Computed properties of TlAsF4 (C2)

The starting structure is a calculated one from the Alexandria database (agm005768350).

How was it computed?
The geometry is from r2SCAN (our DFT code, 500 eV cutoff) under symmetry constraints. Single-point runs followed with the hybrid HSE06 (our DFT code). Values from PBEsol (our DFT code) and the machine-learned potential SevenNet-l3i5 follow a separate relaxation.

Computing times, on virtual CPUs of a shared Intel Xeon server
Method | k-points | One run
r2SCAN (our DFT code) | 6×6×4 | 74 s on 1 CPU
PBEsol (our DFT code) | 6×6×4 | 49 s on 1 CPU
rSCAN (GPAW) | 6×6×4 | not given
r2SCANh (VASP) | 4×4×2 | not given
HSE06 (our DFT code) | 4×4×2 | 65 s on 1 CPU
HSE06+BSE (VASP) | 6×6×4 | not given
SevenNet-l3i5 | n/a | under 1 s on 1 CPU
One run is the wall time to compute the 6-atom cell from scratch, at fixed geometry with those k-points, plus any analysis of its bands, orbitals and charges, which differs between methods. The time of a method with +BSE in its name includes its semilocal bands and screening, but not the run whose gap it borrows.

Spin-orbit coupling is left out of the properties listed below, though the crystal holds Tl.

Where are the atoms?
The crystal is monoclinic (C2). Its primitive cell in POSCAR format:
TlAsF4
1.0
3.9585 -2.3747 0.067
3.9585 2.3747 0.067
-2.1366 0 5.9334
F As Tl
4 1 1
Direct
0.5652 0.6758 0.8183
0.3242 0.4348 0.1817
0.3882 0.9115 0.4636
0.0885 0.6118 0.5364
0.4925 0.5075 0.5
0.9851 0.0149 0

Tl has 8 F at 2.77 to 3.09 Å; As has 4 F at 1.76 to 1.94 Å.

What does the calculation predict?
Property | r2SCAN | HSE06 | PBEsol | SevenNet-l3i5
Band gap (eV) | 4.84 | 5.69 | 4.40 | n/a
Formation energy (eV/atom) | −2.165 | n/a | −2.009 | −2.114
Volume per atom (Å³) | 18.70 | n/a | 18.87 | 20.97
Mean static permittivity | 12.2 | n/a | 13.5 | n/a
Bulk modulus (GPa) | n/a | n/a | 13 | 9
Harmonic-mean electron mass (m_e) | 1.289 | n/a | 1.343 | n/a
Mean electronic permittivity | 2.63 | n/a | 2.73 | n/a
Shear modulus (GPa) | n/a | n/a | 5 | 5

In r2SCAN the gap is indirect; the valence edge is mainly F p and Tl s. Excitons were added by the Bethe-Salpeter equation (HSE06+BSE, in VASP), on PBEsol bands moved rigidly to the gap of HSE06. In tests, such excitons' binding energies lay up to 35% above those of published calculations. The ions are held still. In a polar crystal their screening weakens the real binding, at times severalfold if it is well under 1 eV. The equation's k-mesh and limited bands can put its refractive index 5% off, or 10% near the absorption edge. HSE06's gap is often 1 to 3 eV too narrow in a wide-gap crystal, and about 1 eV in a thin film, which puts the excitons too low by as much, and an index up to 15% too high. In HSE06+BSE, the lowest direct exciton's binding energy is 1.38 eV, the lowest bright exciton's energy is 4.44 eV and the mean refractive index at 589 nm is 1.88. The binding energy counts from the smallest direct gap, and that exciton is bright. The cohesive energies that follow leave out zero-point motion and spin-orbit coupling. Auxiliary-field quantum Monte Carlo (AFQMC, in our DFT code with VASP) gives a cohesive energy of 3.56 ± 0.10 eV/atom at the r2SCAN geometry, while PBEsol gives 3.88, r2SCAN gives 3.56, Hartree-Fock gives 2.02 and the RPA on Hartree-Fock's orbitals gives 3.24.

What is known of its stability?
At 0 K, r2SCAN finds no imaginary vibration at the zone centre.